Relaxed structures: YCuO2

In YCuO2, every Y atom was replaced by In, La or Au. Each began in the structure of YCuO2, and the atoms and the lattice relaxed within its symmetry.

YCuO2 (R-3m), relaxed in PBE:
{"group": "R-3m", "cell": {"a": 3.555, "c": 17.124}, "sites": [["Cu", "3a", 0, 0, 0], ["O", "6c", 0, 0, 0.1067], ["Y", "3b", 0, 0, 0.5]]}

LaCuO2 (R-3m), relaxed in PBE:
{"group": "R-3m", "cell": {"a": 3.866, "c": 17.033}, "sites": [["Cu", "3a", 0, 0, 0], ["La", "3b", 0, 0, 0.5], ["O", "6c", 0, 0, 0.1065]]}

LaCuO2 (R-3m), held on the lattice of YCuO2, relaxed in PBE:
{"group": "R-3m", "cell": {"a": 3.555, "c": 17.124}, "sites": [["Cu", "3a", 0, 0, 0], ["La", "3b", 0, 0, 0.5], ["O", "6c", 0, 0, 0.1029]]}
